Relaxed structures: CuGaAsCl

Hydrostatic pressure was applied to CuGaAsCl. The atoms and the lattice relaxed at each pressure.

CuGaAsCl (I212121), at 2 GPa, relaxed in PBE:
{"group": "I2_12_12_1", "cell": {"a": 5.708, "b": 5.877, "c": 10.51}, "sites": [["As", "4a", 0.2137, 0, 0.25], ["Cl", "4b", 0.25, 0.483, 0], ["Cu", "4c", 0, 0.25, 0.3769], ["Ga", "4c", 0, 0.25, 0.8387]]}

CuGaAsCl (I212121), at 4 GPa, relaxed in PBE:
{"group": "I2_12_12_1", "cell": {"a": 5.643, "b": 5.833, "c": 10.288}, "sites": [["As", "4a", 0.211, 0, 0.25], ["Cl", "4b", 0.25, 0.4817, 0], ["Cu", "4c", 0, 0.25, 0.3818], ["Ga", "4c", 0, 0.25, 0.8377]]}

CuGaAsCl (I212121), at 8 GPa, relaxed in PBE:
{"group": "I2_12_12_1", "cell": {"a": 5.539, "b": 5.791, "c": 9.884}, "sites": [["As", "4a", 0.2068, 0, 0.25], ["Cl", "4b", 0.25, 0.4768, 0], ["Cu", "4c", 0, 0.25, 0.3899], ["Ga", "4c", 0, 0.25, 0.8357]]}
